Relaxed structures: MgZrZn

In MgZrZn, a fraction x of the Mg atoms was replaced by Cd. Every composition used one cell of 12 atoms with 4 of these sites, and the atoms and the lattice relaxed.

MgZrZn (P4/nmm), relaxed in r2SCAN (our DFT code):
{"group": "P4/nmm", "origin": 2, "cell": {"a": 3.128, "c": 11.985}, "sites": [["Mg", "2c", 0.25, 0.25, 0.9039], ["Zn", "2c", 0.25, 0.25, 0.2412], ["Zr", "2c", 0.25, 0.25, 0.5978]]}

MgZrZn (P4/nmm), relaxed in PBEsol (our DFT code):
{"group": "P4/nmm", "origin": 2, "cell": {"a": 3.085, "c": 12.059}, "sites": [["Mg", "2c", 0.25, 0.25, 0.9031], ["Zn", "2c", 0.25, 0.25, 0.2441], ["Zr", "2c", 0.25, 0.25, 0.5963]]}

MgZrZn (P4/nmm), relaxed in SOGGA11 (VASP):
{"group": "P4/nmm", "origin": 2, "cell": {"a": 3.168, "c": 12.422}, "sites": [["Mg", "2c", 0.25, 0.25, 0.9022], ["Zn", "2c", 0.25, 0.25, 0.2465], ["Zr", "2c", 0.25, 0.25, 0.593]]}

MgZrZn (P4/nmm), relaxed in r2SCAN+SOC (our DFT code):
{"group": "P4/nmm", "origin": 2, "cell": {"a": 3.129, "c": 11.982}, "sites": [["Mg", "2c", 0.25, 0.25, 0.9039], ["Zn", "2c", 0.25, 0.25, 0.2412], ["Zr", "2c", 0.25, 0.25, 0.5978]]}

MgZrZn (P4/nmm), relaxed in HSE06 (our DFT code):
{"group": "P4/nmm", "origin": 2, "cell": {"a": 3.14, "c": 12.082}, "sites": [["Mg", "2c", 0.25, 0.25, 0.9044], ["Zn", "2c", 0.25, 0.25, 0.2429], ["Zr", "2c", 0.25, 0.25, 0.595]]}

MgZrZn (P4/nmm), relaxed in HSEsol (our DFT code):
{"group": "P4/nmm", "origin": 2, "cell": {"a": 3.107, "c": 12.01}, "sites": [["Mg", "2c", 0.25, 0.25, 0.9036], ["Zn", "2c", 0.25, 0.25, 0.2434], ["Zr", "2c", 0.25, 0.25, 0.5955]]}

Mg3CdZr4Zn4 (I4mm), relaxed in PBEsol (our DFT code):
{"group": "I4mm", "cell": {"a": 4.347, "c": 24.033}, "sites": [["Cd", "2a", 0, 0, 0.7945], ["Mg", "2a", 0, 0, 0.2981], ["Mg", "4b", 0, 0.5, 0.2035], ["Zn", "2a", 0, 0, 0.1298], ["Zn", "2a", 0, 0, 0.6281], ["Zn", "4b", 0, 0.5, 0.3711], ["Zr", "2a", 0, 0, 0.4518], ["Zr", "2a", 0, 0, 0.9513], ["Zr", "4b", 0, 0.5, 0.0487]]}

Mg3CdZr4Zn4 (I4mm), relaxed in SOGGA11 (VASP):
{"group": "I4mm", "cell": {"a": 4.46, "c": 24.871}, "sites": [["Cd", "2a", 0, 0, 0.7937], ["Mg", "2a", 0, 0, 0.2989], ["Mg", "4b", 0, 0.5, 0.2024], ["Zn", "2a", 0, 0, 0.1285], ["Zn", "2a", 0, 0, 0.6266], ["Zn", "4b", 0, 0.5, 0.373], ["Zr", "2a", 0, 0, 0.4536], ["Zr", "2a", 0, 0, 0.9536], ["Zr", "4b", 0, 0.5, 0.0471]]}

Mg3CdZr4Zn4 (I4mm), relaxed in r2SCAN+SOC (our DFT code):
{"group": "I4mm", "cell": {"a": 4.414, "c": 23.864}, "sites": [["Cd", "2a", 0, 0, 0.7938], ["Mg", "2a", 0, 0, 0.2977], ["Mg", "4b", 0, 0.5, 0.2036], ["Zn", "2a", 0, 0, 0.1313], ["Zn", "2a", 0, 0, 0.6293], ["Zn", "4b", 0, 0.5, 0.3698], ["Zr", "2a", 0, 0, 0.4513], ["Zr", "2a", 0, 0, 0.9507], ["Zr", "4b", 0, 0.5, 0.0496]]}

Mg3CdZr4Zn4 (I4mm), relaxed in HSE06 (our DFT code):
{"group": "I4mm", "cell": {"a": 4.429, "c": 24.112}, "sites": [["Cd", "2a", 0, 0, 0.7937], ["Mg", "2a", 0, 0, 0.2973], ["Mg", "4b", 0, 0.5, 0.2036], ["Zn", "2a", 0, 0, 0.1303], ["Zn", "2a", 0, 0, 0.6283], ["Zn", "4b", 0, 0.5, 0.3708], ["Zr", "2a", 0, 0, 0.4529], ["Zr", "2a", 0, 0, 0.9523], ["Zr", "4b", 0, 0.5, 0.0482]]}

Mg3CdZr4Zn4 (I4mm), relaxed in HSEsol (our DFT code):
{"group": "I4mm", "cell": {"a": 4.382, "c": 23.886}, "sites": [["Cd", "2a", 0, 0, 0.7944], ["Mg", "2a", 0, 0, 0.2976], ["Mg", "4b", 0, 0.5, 0.2038], ["Zn", "2a", 0, 0, 0.1304], ["Zn", "2a", 0, 0, 0.6283], ["Zn", "4b", 0, 0.5, 0.3704], ["Zr", "2a", 0, 0, 0.4524], ["Zr", "2a", 0, 0, 0.9515], ["Zr", "4b", 0, 0.5, 0.0484]]}

MgCdZr2Zn2 (Imma), relaxed in PBEsol (our DFT code):
{"group": "Imma", "cell": {"a": 4.317, "b": 4.339, "c": 24.114}, "sites": [["Cd", "4e", 0, 0.25, 0.5448], ["Mg", "4e", 0, 0.25, 0.0465], ["Zn", "4e", 0, 0.25, 0.3784], ["Zn", "4e", 0, 0.25, 0.8798], ["Zr", "4e", 0, 0.25, 0.2016], ["Zr", "4e", 0, 0.25, 0.7011]]}

MgCdZr2Zn2 (Imma), relaxed in SOGGA11 (VASP):
{"group": "Imma", "cell": {"a": 4.431, "b": 4.451, "c": 25.033}, "sites": [["Cd", "4e", 0, 0.25, 0.9548], ["Mg", "4e", 0, 0.25, 0.4523], ["Zn", "4e", 0, 0.25, 0.1237], ["Zn", "4e", 0, 0.25, 0.6222], ["Zr", "4e", 0, 0.25, 0.2966], ["Zr", "4e", 0, 0.25, 0.7967]]}

MgCdZr2Zn2 (Imma), relaxed in r2SCAN+SOC (our DFT code):
{"group": "Imma", "cell": {"a": 4.381, "b": 4.404, "c": 24.031}, "sites": [["Cd", "4e", 0, 0.25, 0.0446], ["Mg", "4e", 0, 0.25, 0.5464], ["Zn", "4e", 0, 0.25, 0.3809], ["Zn", "4e", 0, 0.25, 0.8793], ["Zr", "4e", 0, 0.25, 0.2006], ["Zr", "4e", 0, 0.25, 0.701]]}

MgCdZr2Zn2 (Imma), relaxed in HSE06 (our DFT code):
{"group": "Imma", "cell": {"a": 4.4, "b": 4.424, "c": 24.245}, "sites": [["Cd", "4e", 0, 0.25, 0.9555], ["Mg", "4e", 0, 0.25, 0.4537], ["Zn", "4e", 0, 0.25, 0.1216], ["Zn", "4e", 0, 0.25, 0.6201], ["Zr", "4e", 0, 0.25, 0.2976], ["Zr", "4e", 0, 0.25, 0.798]]}

MgCdZr2Zn2 (Imma), relaxed in HSEsol (our DFT code):
{"group": "Imma", "cell": {"a": 4.354, "b": 4.377, "c": 23.947}, "sites": [["Cd", "4e", 0, 0.25, 0.5444], ["Mg", "4e", 0, 0.25, 0.046], ["Zn", "4e", 0, 0.25, 0.379], ["Zn", "4e", 0, 0.25, 0.8806], ["Zr", "4e", 0, 0.25, 0.202], ["Zr", "4e", 0, 0.25, 0.7013]]}

MgCd3Zr4Zn4 (I4mm), relaxed in PBEsol (our DFT code) (doubtful: two programs disagree under PBEsol):
{"group": "I4mm", "cell": {"a": 4.331, "c": 24.074}, "sites": [["Cd", "2a", 0, 0, 0.705], ["Cd", "4b", 0, 0.5, 0.2949], ["Mg", "2a", 0, 0, 0.2051], ["Zn", "2a", 0, 0, 0.37], ["Zn", "2a", 0, 0, 0.871], ["Zn", "4b", 0, 0.5, 0.1293], ["Zr", "2a", 0, 0, 0.0486], ["Zr", "2a", 0, 0, 0.5491], ["Zr", "4b", 0, 0.5, 0.4513]]}

MgCd3Zr4Zn4 (I4mm), relaxed in SOGGA11 (VASP):
{"group": "I4mm", "cell": {"a": 4.448, "c": 25.029}, "sites": [["Cd", "2a", 0, 0, 0.7036], ["Cd", "4b", 0, 0.5, 0.2957], ["Mg", "2a", 0, 0, 0.2033], ["Zn", "2a", 0, 0, 0.3726], ["Zn", "2a", 0, 0, 0.8738], ["Zn", "4b", 0, 0.5, 0.127], ["Zr", "2a", 0, 0, 0.0469], ["Zr", "2a", 0, 0, 0.547], ["Zr", "4b", 0, 0.5, 0.4537]]}

MgCd3Zr4Zn4 (I4mm), relaxed in r2SCAN+SOC (our DFT code):
{"group": "I4mm", "cell": {"a": 4.393, "c": 24.064}, "sites": [["Cd", "2a", 0, 0, 0.7048], ["Cd", "4b", 0, 0.5, 0.2948], ["Mg", "2a", 0, 0, 0.2048], ["Zn", "2a", 0, 0, 0.3694], ["Zn", "2a", 0, 0, 0.8706], ["Zn", "4b", 0, 0.5, 0.1299], ["Zr", "2a", 0, 0, 0.0493], ["Zr", "2a", 0, 0, 0.5497], ["Zr", "4b", 0, 0.5, 0.451]]}

MgCd3Zr4Zn4 (I4mm), relaxed in HSE06 (our DFT code):
{"group": "I4mm", "cell": {"a": 4.411, "c": 24.318}, "sites": [["Cd", "2a", 0, 0, 0.7048], ["Cd", "4b", 0, 0.5, 0.2946], ["Mg", "2a", 0, 0, 0.2045], ["Zn", "2a", 0, 0, 0.3705], ["Zn", "2a", 0, 0, 0.8717], ["Zn", "4b", 0, 0.5, 0.1289], ["Zr", "2a", 0, 0, 0.048], ["Zr", "2a", 0, 0, 0.5485], ["Zr", "4b", 0, 0.5, 0.4526]]}

MgCd3Zr4Zn4 (I4mm), relaxed in HSEsol (our DFT code):
{"group": "I4mm", "cell": {"a": 4.362, "c": 23.979}, "sites": [["Cd", "2a", 0, 0, 0.7052], ["Cd", "4b", 0, 0.5, 0.2945], ["Mg", "2a", 0, 0, 0.2051], ["Zn", "2a", 0, 0, 0.3694], ["Zn", "2a", 0, 0, 0.8706], ["Zn", "4b", 0, 0.5, 0.1297], ["Zr", "2a", 0, 0, 0.0484], ["Zr", "2a", 0, 0, 0.549], ["Zr", "4b", 0, 0.5, 0.4519]]}

CdZrZn (P4/nmm), relaxed in r2SCAN (our DFT code) (doubtful: two programs disagree under PBEsol):
{"group": "P4/nmm", "origin": 2, "cell": {"a": 3.107, "c": 12.084}, "sites": [["Cd", "2c", 0.25, 0.25, 0.9095], ["Zn", "2c", 0.25, 0.25, 0.2408], ["Zr", "2c", 0.25, 0.25, 0.5981]]}

CdZrZn (P4/nmm), relaxed in PBEsol (our DFT code) (doubtful: two programs disagree under PBEsol):
{"group": "P4/nmm", "origin": 2, "cell": {"a": 3.065, "c": 12.043}, "sites": [["Cd", "2c", 0.25, 0.25, 0.9099], ["Zn", "2c", 0.25, 0.25, 0.2413], ["Zr", "2c", 0.25, 0.25, 0.5974]]}

CdZrZn (P4/nmm), relaxed in SOGGA11 (VASP):
{"group": "P4/nmm", "origin": 2, "cell": {"a": 3.152, "c": 12.541}, "sites": [["Cd", "2c", 0.25, 0.25, 0.9069], ["Zn", "2c", 0.25, 0.25, 0.2471], ["Zr", "2c", 0.25, 0.25, 0.593]]}

CdZrZn (P4/nmm), relaxed in r2SCAN+SOC (our DFT code):
{"group": "P4/nmm", "origin": 2, "cell": {"a": 3.106, "c": 12.077}, "sites": [["Cd", "2c", 0.25, 0.25, 0.9095], ["Zn", "2c", 0.25, 0.25, 0.2407], ["Zr", "2c", 0.25, 0.25, 0.5981]]}

CdZrZn (P4/nmm), relaxed in HSE06 (our DFT code):
{"group": "P4/nmm", "origin": 2, "cell": {"a": 3.118, "c": 12.214}, "sites": [["Cd", "2c", 0.25, 0.25, 0.9096], ["Zn", "2c", 0.25, 0.25, 0.2429], ["Zr", "2c", 0.25, 0.25, 0.5953]]}

CdZrZn (P4/nmm), relaxed in HSEsol (our DFT code):
{"group": "P4/nmm", "origin": 2, "cell": {"a": 3.08, "c": 12.034}, "sites": [["Cd", "2c", 0.25, 0.25, 0.9105], ["Zn", "2c", 0.25, 0.25, 0.2406], ["Zr", "2c", 0.25, 0.25, 0.5968]]}
